Crystal record: Ti2CdPb (Imma)

This crystal was modelled from Ti2CdPb (Pmmm; itself made from TiAl by substitution) by rearranging the Cd and Pb atoms into a pattern of space group Imma.

PBE: plane-wave DFT, gave the structure
PET-OMAD-S: machine-learned potential, relaxed for itself

Computing times, on virtual CPUs of a shared Intel Xeon (Granite Rapids) server
Method | k-points | One run
PBE | 5×5×5 | 3.2 min on 1 CPU
PET-OMAD-S | n/a | under 1 s on 1 CPU
One run is the wall time to compute the 16-atom cell from scratch, at fixed geometry with those k-points, plus any analysis of its bands, orbitals and charges, which differs between methods.

The density of states is a broadened average over interpolated bands, and can be 20% or more from the value at the Fermi level itself. The k-mesh alone can make changes of about 3% in the density of states, so its trend here is hardly resolved.

Property | PBE | PET-OMAD-S
Formation energy (eV/atom) | 0.046 | −0.005
Volume per atom (Å³) | 19.85 | 18.92
Bulk modulus (GPa) | n/a | 95
Density of states within 0.4 eV of E_F (states/eV per atom) | 0.93 | n/a

It has no band gap in PBE, and the states at the Fermi level are mainly Ti d.

At 0 K, PET-OMAD-S finds no imaginary vibration at the zone centre. In PBE another ordering, of space group P4/mmm, lies 18 meV/atom lower.

The crystal is orthorhombic (Imma). Its primitive cell in extended XYZ format, in Å:
16
Lattice="0.015 4.2503 -6.1124 0.015 -4.2503 -6.1124 -6.1124 -4.2503 0.015" pbc="T T T"
Ti -4.599 -6.375 -4.659
Ti -1.483 -2.067 -4.674
Ti -4.599 -2.125 -4.659
Ti -1.483 2.067 -4.674
Ti -4.599 -2.067 -7.656
Ti -1.498 -2.125 -1.558
Ti -4.614 -2.184 -1.543
Ti -1.483 -2.125 -7.671
Cd -0.091 -4.25 -6.066
Cd -3.041 -4.25 -6.165
Cd -5.991 -4.25 -6.264
Cd 0.023 0 -9.229
Pb -3.041 0 -6.165
Pb -2.944 -4.25 -3.214
Pb 0.008 0 -3.116
Pb -3.138 -4.25 -9.116